Crystal record: TaNbW2Si8 (Cmm2)

The starting structure is that of WSi2 (I4/mmm), with 1/4 of the W replaced by Nb and 1/4 of the W replaced by Ta in one ordered arrangement.

Method
The geometry is from PBEsol (VASP, 450 eV cutoff) under symmetry constraints. Values from the machine-learned potential PET-OMat-S follow a separate relaxation.

Computing times, on virtual CPUs of a shared server
Method | k-points | One run
PBEsol (VASP) | 8×8×4 | 4.2 min on 1 CPU
PET-OMat-S | n/a | under 1 s on 1 CPU
One run is the wall time to compute the 12-atom cell from scratch, at fixed geometry with those k-points, plus any analysis of its bands, orbitals and charges, which differs between methods.

The density of states is a broadened average over interpolated bands, and can be 20% or more from the value at the Fermi level itself.

Structure
The crystal is orthorhombic (Cmm2). Its primitive cell in extended XYZ format, in Å:
12
Lattice="2.288 -3.9864 0 2.288 3.9864 0 0 0 9.1361" pbc="T T T"
Si 2.288 1.328 0.017
Si 2.288 -1.328 0.017
Si 2.288 -2.661 2.292
Si 2.288 2.661 2.292
Si 2.288 1.327 4.554
Si 2.288 -1.327 4.554
Si 2.288 -2.657 6.84
Si 2.288 2.657 6.84
Nb 0 0 0.004
Ta 2.288 0 6.844
W 2.288 0 2.303
W 0 0 4.555

Stability
At 0 K, PBEsol finds no imaginary vibration at the zone centre.

Properties
Property | PBEsol | PET-OMat-S
Formation energy (eV/atom) | −0.496 | −0.371
Volume per atom (Å³) | 13.89 | 14.23
Bulk modulus (GPa) | 210 | 191
Density of states within 0.4 eV of E_F (states/eV per atom) | 0.25 | n/a
Shear modulus (GPa) | 172 | 138
Highest phonon at Γ (cm⁻¹) | 407 | 393

It has no band gap in PBEsol, and the states at the Fermi level are mainly W d, Nb d and Ta d.